Relaxed structures: Ga4AlP4As

Films of Ga4AlP4As with (11-20) faces were cut to different thicknesses. Each has the bulk's composition, and bare surfaces. Indices refer to the conventional cell of the ordered crystal (R3m). The in-plane lattice was held at the bulk's, and all atoms relaxed.

The (11-20) surface of Ga4AlP4As (R3m), 3.9 Å film, relaxed in PBEsol (VASP):
20
Lattice="15.996 0 0 -0.9414 6.6551 0 0 0 14.9403" pbc="T T F"
As 3.893 1.537 6.151
P 10.504 0.183 6.329
P 13.328 2.787 6.334
P 6.744 4.223 6.33
P 0.136 5.467 6.302
Ga 12.563 0.778 7.217
Ga 5.995 2.193 7.179
Al 15.363 3.476 7.247
Ga 8.802 4.831 7.213
Ga 2.179 6.137 7.19
Al 15.834 0.149 7.694
Ga 9.273 1.503 7.728
Ga 12.092 4.106 7.723
Ga 2.649 2.809 7.751
Ga 5.524 5.52 7.761
P 7.215 0.895 8.611
P 0.607 2.14 8.639
P 10.033 3.51 8.611
P 12.857 6.114 8.606
As 3.422 4.865 8.789

The (11-20) surface of Ga4AlP4As (R3m), 5.8 Å film, relaxed in PBEsol (VASP):
30
Lattice="15.996 0 0 -0.9414 6.6551 0 0 0 16.8806" pbc="T T F"
As 3.744 1.71 6.175
P 10.346 0.342 6.314
P 13.147 2.988 6.315
P 6.638 4.341 6.31
P -0.06 5.647 6.316
Ga 2.154 6.124 6.809
Ga 12.548 0.816 6.87
Ga 6.035 2.16 6.854
Al 15.354 3.466 6.885
Ga 8.837 4.816 6.874
P 7.22 0.87 8.44
Ga 9.585 1.18 8.44
P 0.575 2.165 8.44
Ga 2.952 2.438 8.44
P 10.033 3.524 8.44
Ga 12.394 3.833 8.44
As 3.443 4.845 8.44
Ga 5.896 5.166 8.44
P 12.812 6.184 8.44
Al -0.813 6.465 8.44
Ga 12.548 0.816 10.01
Ga 6.035 2.16 10.027
Al 15.354 3.466 9.996
Ga 8.837 4.816 10.007
Ga 2.154 6.124 10.072
P 10.346 0.342 10.567
P 13.147 2.988 10.565
P 6.638 4.341 10.571
P -0.06 5.647 10.565
As 3.744 1.71 10.706

The (11-20) surface of Ga4AlP4As (R3m), 7.8 Å film, relaxed in PBEsol (VASP):
40
Lattice="15.996 0 0 -0.9414 6.6551 0 0 0 18.821" pbc="T T F"
As 3.753 1.712 6.11
P 10.361 0.337 6.316
P 13.131 2.986 6.321
P 6.633 4.349 6.316
P -0.057 5.644 6.291
Ga 5.987 2.203 6.949
Ga 2.124 6.181 6.879
Ga 12.525 0.845 6.983
Al 15.298 3.514 6.997
Ga 8.798 4.855 6.984
Ga 9.52 1.245 8.333
Ga 2.871 2.525 8.269
Ga 12.317 3.892 8.346
Ga 5.809 5.247 8.34
Al -0.854 6.531 8.324
P 7.179 0.921 8.484
P 0.53 2.209 8.491
P 9.98 3.566 8.505
As 3.384 4.9 8.483
P 12.79 6.215 8.494
P 10.451 0.239 10.316
As 3.854 1.573 10.338
P 13.261 2.887 10.327
P 6.708 4.249 10.337
P 0.059 5.537 10.33
Ga 12.788 0.565 10.475
Ga 6.28 1.919 10.481
Al -0.383 3.204 10.497
Ga 9.049 4.573 10.488
Ga 2.4 5.853 10.552
Al 15.769 0.187 11.824
Ga 9.268 1.527 11.837
Ga 12.054 4.173 11.838
Ga 2.595 2.853 11.942
Ga 5.516 5.531 11.872
P 7.104 1.021 12.505
P 0.413 2.316 12.53
P 9.89 3.665 12.505
P 12.661 6.314 12.5
As 3.282 5.04 12.711
